Relaxed structures: HgSn2ZnTe4

In HgSn2ZnTe4, every Sn atom was replaced by Ge or Pb. Each began in the structure of HgSn2ZnTe4, and the atoms and the lattice relaxed within its symmetry.

HgSn2ZnTe4 (C2/m), relaxed in SOGGA (VASP):
{"group": "C2/m", "cell": {"a": 14.019, "b": 4.219, "c": 7.451, "beta": 100.91}, "sites": [["Hg", "2a", 0, 0, 0], ["Sn", "4i", 0.2447, 0.5, 0.2478], ["Te", "4i", 0.1139, 0, 0.3891], ["Te", "4i", 0.12, 0.5, 0.8546], ["Zn", "2d", 0, 0.5, 0.5]]}

HgGe2ZnTe4 (C2/m), unstable to distortion according to a learned potential, relaxed in PBEsol (our DFT code):
{"group": "C2/m", "cell": {"a": 13.655, "b": 4.125, "c": 7.265, "beta": 100.97}, "sites": [["Ge", "4i", 0.2459, 0.5, 0.2493], ["Hg", "2a", 0, 0, 0], ["Te", "4i", 0.1214, 0, 0.3902], ["Te", "4i", 0.1294, 0.5, 0.8589], ["Zn", "2d", 0, 0.5, 0.5]]}

HgPb2ZnTe4 (C2/m), unstable to distortion according to a learned potential, relaxed in PBEsol (our DFT code):
{"group": "C2/m", "cell": {"a": 14.412, "b": 4.309, "c": 7.545, "beta": 100.53}, "sites": [["Hg", "2a", 0, 0, 0], ["Pb", "4i", 0.2446, 0.5, 0.2475], ["Te", "4i", 0.1099, 0, 0.3877], ["Te", "4i", 0.1124, 0.5, 0.852], ["Zn", "2d", 0, 0.5, 0.5]]}

HgPb2ZnTe4 (C2/m), unstable to distortion according to a learned potential, relaxed in SOGGA (VASP):
{"group": "C2/m", "cell": {"a": 14.333, "b": 4.276, "c": 7.508, "beta": 100.61}, "sites": [["Hg", "2a", 0, 0, 0], ["Pb", "4i", 0.244, 0.5, 0.2468], ["Te", "4i", 0.1095, 0, 0.3883], ["Te", "4i", 0.1124, 0.5, 0.8516], ["Zn", "2d", 0, 0.5, 0.5]]}

HgPb2ZnTe4 (C2/m), unstable to distortion according to a learned potential, relaxed in HSE06 (our DFT code):
{"group": "C2/m", "cell": {"a": 14.88, "b": 4.443, "c": 7.498, "beta": 98.83}, "sites": [["Hg", "2a", 0, 0, 0], ["Pb", "4i", 0.2475, 0.5, 0.2538], ["Te", "4i", 0.0972, 0.5, 0.8356], ["Te", "4i", 0.1228, 0, 0.3896], ["Zn", "2d", 0, 0.5, 0.5]]}

HgPb2ZnTe4 (C2/m), held on the lattice of HgSn2ZnTe4, relaxed in r2SCAN (our DFT code):
{"group": "C2/m", "cell": {"a": 14.274, "b": 4.306, "c": 7.618, "beta": 100.92}, "sites": [["Hg", "2a", 0, 0, 0], ["Pb", "4i", 0.2443, 0.5, 0.2474], ["Te", "4i", 0.1108, 0, 0.3889], ["Te", "4i", 0.1129, 0.5, 0.8528], ["Zn", "2d", 0, 0.5, 0.5]]}

HgPb2ZnTe4 (C2/m), held on the lattice of HgSn2ZnTe4, relaxed in PBEsol (our DFT code):
{"group": "C2/m", "cell": {"a": 14.108, "b": 4.249, "c": 7.494, "beta": 100.85}, "sites": [["Hg", "2a", 0, 0, 0], ["Pb", "4i", 0.2434, 0.5, 0.2462], ["Te", "4i", 0.1097, 0, 0.3886], ["Te", "4i", 0.1129, 0.5, 0.8521], ["Zn", "2d", 0, 0.5, 0.5]]}

HgPb2ZnTe4 (C2/m), held on the lattice of HgSn2ZnTe4, relaxed in HSE06 (our DFT code):
{"group": "C2/m", "cell": {"a": 14.26, "b": 4.319, "c": 7.566, "beta": 100.83}, "sites": [["Hg", "2a", 0, 0, 0], ["Pb", "4i", 0.2448, 0.5, 0.2484], ["Te", "4i", 0.1108, 0, 0.3866], ["Te", "4i", 0.1119, 0.5, 0.8528], ["Zn", "2d", 0, 0.5, 0.5]]}
